Relaxed structures: GeSiO4

Biaxial strain was applied to GeSiO4 in the (0001) plane. Positive strain is tensile. The atoms and the rest of the lattice relaxed, so that the only stress is the imposed one.

GeSiO4 (P63), unstable to distortion according to a learned potential, relaxed in PBE (Quantum ESPRESSO):
{"group": "P6_3", "cell": {"a": 5.13, "c": 8.95}, "sites": [["Ge", "2b", "1/3", "2/3", 0.4379], ["O", "2b", "1/3", "2/3", 0.2439], ["O", "6c", 0.0143, 0.3903, 0.0016], ["Si", "2b", "1/3", "2/3", 0.0635]]}

GeSiO4 (P63), -0.5% biaxial strain in the (0001) plane, relaxed in PBE (Quantum ESPRESSO):
{"group": "P6_3", "cell": {"a": 5.105, "c": 8.964}, "sites": [["Ge", "2b", "1/3", "2/3", 0.4376], ["O", "2b", "1/3", "2/3", 0.2439], ["O", "6c", 0.0144, 0.3871, 0.0016], ["Si", "2b", "1/3", "2/3", 0.0637]]}

GeSiO4 (P63), -1% biaxial strain in the (0001) plane, relaxed in PBE (Quantum ESPRESSO):
{"group": "P6_3", "cell": {"a": 5.08, "c": 8.977}, "sites": [["Ge", "2b", "1/3", "2/3", 0.4372], ["O", "2b", "1/3", "2/3", 0.2438], ["O", "6c", 0.0144, 0.3839, 0.0017], ["Si", "2b", "1/3", "2/3", 0.0639]]}

GeSiO4 (P63), -1.5% biaxial strain in the (0001) plane, relaxed in PBE (Quantum ESPRESSO):
{"group": "P6_3", "cell": {"a": 5.054, "c": 8.991}, "sites": [["Ge", "2b", "1/3", "2/3", 0.4369], ["O", "2b", "1/3", "2/3", 0.2438], ["O", "6c", 0.0144, 0.3807, 0.0017], ["Si", "2b", "1/3", "2/3", 0.0642]]}

GeSiO4 (P63), -1.5% biaxial strain in the (0001) plane, other dimensions held, relaxed in PBE (Quantum ESPRESSO):
{"group": "P6_3", "cell": {"a": 5.054, "c": 8.95}, "sites": [["Ge", "2b", "1/3", "2/3", 0.4375], ["O", "2b", "1/3", "2/3", 0.2439], ["O", "6c", 0.0146, 0.3799, 0.0016], ["Si", "2b", "1/3", "2/3", 0.0638]]}
